Relaxed structures: Ti3VO8

Biaxial strain was applied to Ti3VO8 in the (001) plane. Positive strain is tensile. Indices refer to the conventional cell of the ordered crystal (Cm). The atoms and the rest of the lattice relaxed, so that the only stress is the imposed one.

Ti3VO8 (Cm), -0.5% biaxial strain in the (001) plane, spin-polarized, relaxed in PBE (GPAW):
{"group": "Cm", "cell": {"a": 12.219, "b": 3.743, "c": 6.616, "beta": 106.95}, "sites": [["O", "2a", 0.0575, 0, 0.3677], ["O", "2a", 0.1302, 0, 0.0035], ["O", "2a", 0.1414, 0.5, 0.7052], ["O", "2a", 0.2351, 0.5, 0.345], ["O", "2a", 0.2639, 0, 0.652], ["O", "2a", 0.361, 0, 0.2839], ["O", "2a", 0.366, 0.5, 0.9885], ["O", "2a", 0.441, 0.5, 0.624], ["Ti", "2a", 0.1034, 0, 0.7123], ["Ti", "2a", 0.194, 0, 0.2824], ["Ti", "2a", 0.4006, 0.5, 0.3079], ["V", "2a", 0.306, 0.5, 0.7278]]}

Ti3VO8 (Cm), -1% biaxial strain in the (001) plane, spin-polarized, relaxed in PBE (GPAW):
{"group": "Cm", "cell": {"a": 12.158, "b": 3.725, "c": 6.645, "beta": 106.84}, "sites": [["O", "2a", 0.0579, 0, 0.3695], ["O", "2a", 0.1287, 0, 0.0025], ["O", "2a", 0.1418, 0.5, 0.7061], ["O", "2a", 0.2344, 0.5, 0.3433], ["O", "2a", 0.2648, 0, 0.6535], ["O", "2a", 0.3607, 0, 0.2823], ["O", "2a", 0.3673, 0.5, 0.9897], ["O", "2a", 0.4406, 0.5, 0.6228], ["Ti", "2a", 0.1034, 0, 0.7127], ["Ti", "2a", 0.1928, 0, 0.2796], ["Ti", "2a", 0.4003, 0.5, 0.3075], ["V", "2a", 0.3072, 0.5, 0.7305]]}

Ti3VO8 (Cm), -1.5% biaxial strain in the (001) plane, spin-polarized, relaxed in PBE (GPAW):
{"group": "Cm", "cell": {"a": 12.096, "b": 3.706, "c": 6.678, "beta": 106.72}, "sites": [["O", "2a", 0.0585, 0, 0.3715], ["O", "2a", 0.1271, 0, 0.0011], ["O", "2a", 0.1422, 0.5, 0.7072], ["O", "2a", 0.2335, 0.5, 0.3411], ["O", "2a", 0.2658, 0, 0.6555], ["O", "2a", 0.3603, 0, 0.2806], ["O", "2a", 0.3687, 0.5, 0.9913], ["O", "2a", 0.44, 0.5, 0.6216], ["Ti", "2a", 0.1035, 0, 0.7129], ["Ti", "2a", 0.1916, 0, 0.2762], ["Ti", "2a", 0.4001, 0.5, 0.3074], ["V", "2a", 0.3086, 0.5, 0.7336]]}

Ti3VO8 (Cm), -1.5% biaxial strain in the (001) plane, other dimensions held, spin-polarized, relaxed in PBE (GPAW):
{"group": "Cm", "cell": {"a": 12.096, "b": 3.706, "c": 6.582, "beta": 106.81}, "sites": [["O", "2a", 0.0581, 0, 0.3706], ["O", "2a", 0.1273, 0, 0.0033], ["O", "2a", 0.1416, 0.5, 0.7066], ["O", "2a", 0.2347, 0.5, 0.3462], ["O", "2a", 0.2651, 0, 0.6525], ["O", "2a", 0.3607, 0, 0.2802], ["O", "2a", 0.3686, 0.5, 0.9899], ["O", "2a", 0.4404, 0.5, 0.6233], ["Ti", "2a", 0.103, 0, 0.7123], ["Ti", "2a", 0.1932, 0, 0.2816], ["Ti", "2a", 0.4001, 0.5, 0.3051], ["V", "2a", 0.3071, 0.5, 0.7284]]}
